Crystal record: Pt3Al2 (P63/mmc)

The starting structure is a calculated one from the Open Quantum Materials Database.

Method
r2SCAN: meta-GGA DFT (our DFT code), gave the structure
PBEsol: plane-wave DFT (our DFT code), relaxed for itself
PET-OMat-S: machine-learned potential, relaxed for itself

Computing times, on virtual CPUs of a shared Intel Xeon server
Method | k-points | One run
r2SCAN (our DFT code) | 7×7×3 | 2 min on 1 CPU
r2SCAN (VASP) | 7×7×3 | not given
PBEsol (our DFT code) | 7×7×3 | 60 s on 1 CPU
r2SCAN+SOC (our DFT code) | 7×7×3 | 98 s on 4 CPUs
HSE06 (our DFT code) | 7×7×3 | 68 s on 12 CPUs
HSE12 (our DFT code) | 7×7×3 | 82 s on 12 CPUs
PET-OMat-S | n/a | under 1 s on 1 CPU
One run is the wall time to compute the 20-atom cell from scratch, at fixed geometry with those k-points, plus any analysis of its bands, orbitals and charges, which differs between methods.

The density of states is a broadened average over interpolated bands, and can be 20% or more from the value at the Fermi level itself.

Structure
The crystal is hexagonal (P63/mmc). Its primitive cell in extended XYZ format, in Å:
20
Lattice="5.4044 0 0 -2.7022 4.6803 0 0 0 13.0082" pbc="T T T"
Al 0 0 3.252
Al 0 0 9.756
Al 0 3.12 3.252
Al 2.702 1.56 9.756
Al 0 3.12 7.448
Al 2.702 1.56 5.56
Al 2.702 1.56 0.944
Al 0 3.12 12.064
Pt 0 1.555 1.267
Pt 2.702 3.125 11.741
Pt 4.057 0.778 7.771
Pt -1.355 3.903 5.237
Pt 1.355 3.903 1.267
Pt 1.347 0.778 11.741
Pt 2.702 3.125 7.771
Pt 0 1.555 5.237
Pt -1.355 3.903 1.267
Pt 4.057 0.778 11.741
Pt 1.347 0.778 7.771
Pt 1.355 3.903 5.237

Properties
Property | r2SCAN | PBEsol | PET-OMat-S
Formation energy (eV/atom) | −0.928 | −0.858 | −0.856
Volume per atom (Å³) | 16.45 | 16.28 | 16.93
Bulk modulus (GPa) | n/a | 179 | 153
Density of states within 0.4 eV of E_F (states/eV per atom) | 0.21 | 0.21 | n/a
Shear modulus (GPa) | n/a | 86 | 68
Debye temperature from elasticity (K) | n/a | 337 | 302

It has no band gap in r2SCAN. It has none in HSE06 or HSE12 either.

Stability
At 0 K, PBEsol finds it unstable, with imaginary vibration at the zone centre (down to 37i cm⁻¹).